Relaxed structures: Sc4Co2Cu

Films of Sc4Co2Cu were cut with (0001) or (10-11) faces. Each has the bulk's composition, and bare surfaces. Indices refer to the conventional cell of the ordered crystal (R-3m). The in-plane lattice was held at the bulk's, and all atoms relaxed.

The (10-11) surface of Sc4Co2Cu (R-3m), 11.2 Å film, relaxed in r2SCAN:
21
Lattice="4.4327 0 0 -2.2164 7.209 0 0 0 23.335" pbc="T T F"
Sc 2.216 6.179 6.513
Co 0 1.26 7.235
Sc 0 3.873 7.437
Cu 0 6.516 7.924
Sc 2.216 1.966 8.223
Co 2.216 4.722 8.645
Sc 0 0.179 9.403
Sc 0 5.144 10.202
Co 2.216 0.535 10.789
Sc 2.216 3.13 11.038
Cu 2.216 5.852 11.668
Sc 0 1.366 12.297
Co 0 3.961 12.546
Sc 0 6.561 13.133
Sc 2.216 4.317 13.932
Co 2.216 6.982 14.691
Sc 0 2.529 15.112
Cu 0 5.188 15.411
Sc 2.216 0.622 15.898
Co 2.216 3.235 16.1
Sc 2.216 5.525 16.822

The (10-11) surface of Sc4Co2Cu (R-3m), 11.2 Å film, relaxed in PBEsol:
21
Lattice="4.3927 0 0 -2.1963 7.1595 0 0 0 23.335" pbc="T T F"
Sc 2.196 6.157 6.543
Co 0 1.265 7.287
Sc 0 3.862 7.44
Cu 0 6.49 7.957
Sc 2.196 1.975 8.265
Co 2.196 4.705 8.659
Sc 0 0.173 9.426
Sc 0 5.107 10.204
Co 2.196 0.532 10.805
Sc 2.196 3.116 11.053
Cu 2.196 5.812 11.668
Sc 0 1.349 12.282
Co 0 3.933 12.53
Sc 0 6.518 13.131
Sc 2.196 4.292 13.909
Co 2.196 6.919 14.676
Sc 0 2.49 15.07
Cu 0 5.134 15.378
Sc 2.196 0.603 15.895
Co 2.196 3.2 16.048
Sc 2.196 5.467 16.792

The (10-11) surface of Sc4Co2Cu (R-3m), 11.2 Å film, relaxed in r2SCAN+rVV10:
21
Lattice="4.4182 0 0 -2.2091 7.1834 0 0 0 23.335" pbc="T T F"
Sc 2.209 6.171 6.515
Co 0 1.264 7.243
Sc 0 3.866 7.435
Cu 0 6.501 7.939
Sc 2.209 1.969 8.239
Co 2.209 4.714 8.652
Sc 0 0.18 9.411
Sc 0 5.119 10.202
Co 2.209 0.531 10.79
Sc 2.209 3.118 11.043
Cu 2.209 5.832 11.668
Sc 0 1.362 12.292
Co 0 3.949 12.545
Sc 0 6.544 13.133
Sc 2.209 4.3 13.924
Co 2.209 6.949 14.683
Sc 0 2.51 15.096
Cu 0 5.162 15.396
Sc 2.209 0.614 15.9
Co 2.209 3.215 16.092
Sc 2.209 5.492 16.82
